Relaxed structures: ScAlO3

In ScAlO3, one Sc atom in 8 was replaced by Ca, Ti or Sn. All runs used one cell of 40 atoms, in which the atoms and the lattice relaxed.

Ca substituting for Sc in ScAlO3 (Pnma), 1 in 8, spin-polarized, relaxed in r2SCAN:
40
Lattice="-5.2518 0 -4.9733 5.2447 0 -4.9658 0 -7.209 0" pbc="T T T"
O 0.234 -1.802 -9.341
O -1.109 -6.829 -8.496
O -1.109 -3.985 -8.496
Ca 0.314 -5.407 -7.512
Al 2.614 -7.201 -7.449
Al 2.614 -3.613 -7.449
Sc -0.371 -1.802 -7.352
O -2.848 -5.407 -6.868
O 2.486 -5.407 -6.844
O 1.028 -3.151 -6.481
O 1.028 -0.454 -6.481
O -1.586 -3.157 -5.948
O 3.652 -3.138 -5.937
O 3.652 -0.466 -5.937
O -1.586 -0.447 -5.948
O -0.27 -5.407 -5.375
Sc -2.991 -1.802 -5.052
Sc 2.257 -1.802 -5.083
Al -0.008 -3.594 -4.95
Al -0.008 -0.01 -4.95
Sc -2.288 -5.407 -4.869
Sc 2.997 -5.407 -4.86
O 0.231 -1.802 -4.364
O -3.597 -6.829 -4.067
O -3.597 -3.985 -4.067
O 1.584 -6.764 -4.009
O 1.584 -4.049 -4.009
O -1.014 -6.815 -3.401
O -1.014 -3.999 -3.401
O -2.402 -1.802 -3.075
O 2.837 -1.802 -3.083
Sc 0.351 -5.407 -2.618
Al 2.612 -3.594 -2.495
Al 2.612 -0.01 -2.495
Sc -0.384 -1.802 -2.383
O 1.024 -3.153 -1.537
O 1.024 -0.452 -1.537
O -0.206 -5.407 -0.601
Al 0.009 -3.602 -0.008
Al 0.009 -0.002 -0.008

Ca substituting for Sc in ScAlO3 (Pnma), 1 in 8, spin-polarized, relaxed in PBEsol:
40
Lattice="-5.2497 0 -4.9639 5.2444 0 -4.9583 0 -7.1985 0" pbc="T T T"
O 0.242 -1.8 -9.311
O -1.105 -6.806 -8.477
O -1.105 -3.991 -8.477
Ca 0.322 -5.399 -7.501
Al 2.615 -7.191 -7.437
Al 2.615 -3.607 -7.437
Sc -0.374 -1.8 -7.335
O -2.858 -5.399 -6.843
O 2.481 -5.399 -6.82
O 1.026 -3.138 -6.474
O 1.026 -0.461 -6.474
O -1.588 -3.143 -5.935
O 3.649 -3.125 -5.923
O -1.588 -0.457 -5.935
O 3.649 -0.475 -5.923
O -0.277 -5.399 -5.38
Sc 2.251 -1.8 -5.079
Sc -2.994 -1.8 -5.047
Sc -2.28 -5.399 -4.857
Al -0.008 -3.591 -4.942
Al -0.008 -0.008 -4.942
Sc 3.002 -5.399 -4.846
O 0.239 -1.8 -4.345
O -3.591 -6.814 -4.065
O -3.591 -3.984 -4.065
O 1.587 -6.746 -4.006
O 1.587 -4.051 -4.006
O -1.01 -6.798 -3.391
O -1.01 -4 -3.391
O -2.393 -1.8 -3.082
O 2.848 -1.8 -3.092
Sc 0.356 -5.399 -2.618
Al 2.612 -3.59 -2.491
Al 2.612 -0.01 -2.491
Sc -0.389 -1.8 -2.377
O 1.021 -3.138 -1.538
O 1.021 -0.461 -1.538
O -0.213 -5.399 -0.613
Al 0.008 -3.597 -0.007
Al 0.008 -0.002 -0.007

Ti substituting for Sc in ScAlO3 (Pnma), 1 in 8, spin-polarized, relaxed in r2SCAN:
40
Lattice="-5.2181 0 -4.9188 5.2217 0 -4.9226 0 -7.1967 0" pbc="T T T"
Al 0.001 -7.187 -9.835
Al 0.001 -3.608 -9.835
O 0.235 -1.799 -9.245
O -0.987 -6.743 -8.296
O -0.987 -4.053 -8.296
Ti 0.412 -5.398 -7.523
Al -2.599 -7.188 -7.375
Al 2.613 -7.194 -7.379
Al -2.599 -3.607 -7.375
Al 2.613 -3.601 -7.379
Sc -0.36 -1.799 -7.277
O -2.851 -5.398 -6.788
O 2.364 -5.398 -6.785
O 1.016 -3.161 -6.447
O 1.016 -0.437 -6.447
O -1.601 -3.158 -5.853
O 3.625 -3.159 -5.857
O -1.601 -0.44 -5.853
O 3.625 -0.44 -5.857
O -0.247 -5.398 -5.542
Sc -2.976 -1.799 -5.034
Sc 2.245 -1.799 -5.022
Al 0.002 -7.185 -4.934
Al 0.002 -3.61 -4.934
Sc -2.238 -5.398 -4.823
Sc 2.976 -5.398 -4.813
O 0.233 -1.799 -4.335
O 1.602 -6.757 -3.982
O -3.643 -6.732 -3.961
O -3.643 -4.063 -3.961
O 1.602 -4.038 -3.982
O -1.016 -6.752 -3.405
O -1.016 -4.043 -3.405
O -2.379 -1.799 -3.055
O 2.849 -1.799 -3.053
Sc 0.363 -5.398 -2.568
Sc -0.359 -1.799 -2.359
O 1.017 -3.156 -1.515
O 1.017 -0.442 -1.515
O -0.246 -5.398 -0.609

Ti substituting for Sc in ScAlO3 (Pnma), 1 in 8, spin-polarized, relaxed in PBEsol:
40
Lattice="-5.2161 0 -4.9074 5.2197 0 -4.9112 0 -7.1917 0" pbc="T T T"
Al 0.001 -7.179 -9.811
Al 0.001 -3.608 -9.811
O 0.242 -1.798 -9.213
O -0.983 -6.728 -8.271
O -0.983 -4.059 -8.271
Ti 0.419 -5.394 -7.505
Al -2.598 -7.183 -7.358
Al 2.612 -7.19 -7.363
Al -2.598 -3.605 -7.358
Al 2.612 -3.598 -7.363
Sc -0.365 -1.798 -7.256
O -2.858 -5.394 -6.762
O 2.354 -5.394 -6.761
O 1.013 -3.151 -6.436
O 1.013 -0.445 -6.436
O -1.604 -3.148 -5.834
O 3.621 -3.149 -5.84
O -1.604 -0.447 -5.834
O 3.621 -0.447 -5.84
O -0.253 -5.394 -5.545
Sc -2.981 -1.798 -5.028
Sc 2.24 -1.798 -5.014
Al 0.002 -7.181 -4.922
Al 0.002 -3.607 -4.922
Sc -2.234 -5.394 -4.808
Sc 2.98 -5.394 -4.798
O 0.24 -1.798 -4.313
O -3.641 -6.716 -3.953
O 1.605 -6.745 -3.977
O -3.641 -4.071 -3.953
O 1.605 -4.042 -3.977
O -1.012 -6.74 -3.395
O -1.012 -4.048 -3.395
O -2.371 -1.798 -3.061
O 2.855 -1.798 -3.057
Sc 0.368 -5.394 -2.568
Sc -0.363 -1.798 -2.348
O 1.015 -3.147 -1.514
O 1.015 -0.449 -1.514
O -0.257 -5.394 -0.623

Sn substituting for Sc in ScAlO3 (Pnma), 1 in 8, spin-polarized, relaxed in r2SCAN:
40
Lattice="-5.2364 0 -4.9563 5.2469 0 -4.9675 0 -7.2416 0" pbc="T T T"
O 0.238 -1.81 -9.334
O -1.057 -6.84 -8.434
O -1.057 -4.022 -8.434
Sn 0.261 -5.431 -7.476
Sc -0.365 -1.81 -7.336
O 2.444 -5.431 -6.854
O -2.827 -5.431 -6.844
O 1.041 -3.154 -6.471
O 1.041 -0.466 -6.471
O -1.567 -3.163 -5.938
O 3.654 -3.172 -5.925
O -1.567 -0.458 -5.938
O 3.654 -0.449 -5.925
O -0.246 -5.431 -5.462
Sc 2.278 -1.81 -5.081
Sc -2.976 -1.81 -5.039
Sc 2.981 -5.431 -4.869
Al 0 -3.589 -4.929
Al 0 -0.032 -4.929
Sc -2.277 -5.431 -4.84
O 0.244 -1.81 -4.343
O -3.573 -6.88 -4.074
O -3.573 -3.983 -4.074
O 1.596 -6.789 -4.008
O 1.596 -4.073 -4.008
O -1.011 -6.808 -3.418
O -1.011 -4.054 -3.418
O -2.376 -1.81 -3.063
O 2.843 -1.81 -3.086
Sc 0.364 -5.431 -2.594
Al -2.616 -3.613 -2.486
Al 2.597 -3.6 -2.482
Al -2.616 -0.007 -2.486
Al 2.597 -0.02 -2.482
Sc -0.369 -1.81 -2.361
O 1.019 -3.172 -1.544
O 1.019 -0.449 -1.544
O -0.219 -5.431 -0.592
Al 0.014 -3.617 -0.019
Al 0.014 -0.004 -0.019

Sn substituting for Sc in ScAlO3 (Pnma), 1 in 8, spin-polarized, relaxed in PBEsol:
40
Lattice="-5.2348 0 -4.9486 5.2442 0 -4.9584 0 -7.2399 0" pbc="T T T"
O 0.245 -1.81 -9.307
O -1.062 -6.836 -8.424
O -1.062 -4.024 -8.424
Sn 0.275 -5.43 -7.473
Sc -0.368 -1.81 -7.322
O -2.833 -5.43 -6.822
O 2.443 -5.43 -6.83
O 1.037 -3.145 -6.463
O 1.037 -0.475 -6.463
O -1.569 -3.156 -5.924
O 3.649 -3.16 -5.913
O -1.569 -0.464 -5.924
O 3.649 -0.46 -5.913
O -0.252 -5.43 -5.447
Sc 2.273 -1.81 -5.073
Sc -2.979 -1.81 -5.039
Sc 2.982 -5.43 -4.851
Al 0 -3.588 -4.921
Al 0 -0.032 -4.921
Sc -2.27 -5.43 -4.832
O 0.251 -1.81 -4.324
O -3.572 -6.866 -4.07
O -3.572 -3.994 -4.07
O 1.597 -6.781 -4.003
O 1.597 -4.079 -4.003
O -1.009 -6.802 -3.406
O -1.009 -4.058 -3.406
O -2.371 -1.81 -3.074
O 2.848 -1.81 -3.088
Sc 0.366 -5.43 -2.596
Al -2.615 -3.611 -2.482
Al 2.595 -3.6 -2.477
Al -2.615 -0.009 -2.482
Al 2.595 -0.019 -2.477
Sc -0.375 -1.81 -2.354
O 1.016 -3.162 -1.543
O 1.016 -0.458 -1.543
O -0.228 -5.43 -0.603
Al 0.012 -3.616 -0.021
Al 0.012 -0.004 -0.021
